Relaxed structures: CoCu2Al3

In CoCu2Al3, every Co atom was replaced by Ni or Ir. Each began in the structure of CoCu2Al3, and the atoms and the lattice relaxed within its symmetry.

CoCu2Al3 (Fmm2), unstable to distortion according to a learned potential, relaxed in PBE (CP2K):
{"group": "Fmm2", "cell": {"a": 4.741, "b": 9.109, "c": 7.718}, "sites": [["Al", "4a", 0, 0, 0.6621], ["Al", "8c", 0, 0.143, 0.0113], ["Co", "4a", 0, 0, 0.2867], ["Cu", "8b", 0.25, 0.25, 0.2643]]}

NiCu2Al3 (Fmm2), unstable to distortion according to a learned potential, relaxed in PBE (CP2K):
{"group": "Fmm2", "cell": {"a": 4.9, "b": 8.856, "c": 8.262}, "sites": [["Al", "4a", 0, 0, 0.7015], ["Al", "8c", 0, 0.1597, 0.0116], ["Cu", "8b", 0.25, 0.25, 0.2652], ["Ni", "4a", 0, 0, 0.2448]]}

IrCu2Al3 (Fmm2), unstable to distortion according to a learned potential, relaxed in PBEsol (VASP):
{"group": "Fmm2", "cell": {"a": 4.664, "b": 9.302, "c": 7.621}, "sites": [["Al", "4a", 0, 0, 0.657], ["Al", "8c", 0, 0.1415, 0.0065], ["Cu", "8b", 0.25, 0.25, 0.2596], ["Ir", "4a", 0, 0, 0.3108]]}

IrCu2Al3 (Fmm2), unstable to distortion according to a learned potential, relaxed in PBE (CP2K):
{"group": "Fmm2", "cell": {"a": 4.736, "b": 9.524, "c": 7.633}, "sites": [["Al", "4a", 0, 0, 0.6565], ["Al", "8c", 0, 0.1384, 0.0073], ["Cu", "8b", 0.25, 0.25, 0.2612], ["Ir", "4a", 0, 0, 0.3066]]}

IrCu2Al3 (Fmm2), held on the lattice of CoCu2Al3, relaxed in PBEsol (VASP):
{"group": "Fmm2", "cell": {"a": 4.683, "b": 8.899, "c": 7.685}, "sites": [["Al", "4a", 0, 0, 0.6589], ["Al", "8c", 0, 0.1462, 0.0037], ["Cu", "8b", 0.25, 0.25, 0.2553], ["Ir", "4a", 0, 0, 0.323]]}

IrCu2Al3 (Fmm2), held on the lattice of CoCu2Al3, relaxed in PBE (CP2K):
{"group": "Fmm2", "cell": {"a": 4.742, "b": 9.108, "c": 7.719}, "sites": [["Al", "4a", 0, 0, 0.6566], ["Al", "8c", 0, 0.1432, 0.0062], ["Cu", "8b", 0.25, 0.25, 0.2587], ["Ir", "4a", 0, 0, 0.3137]]}
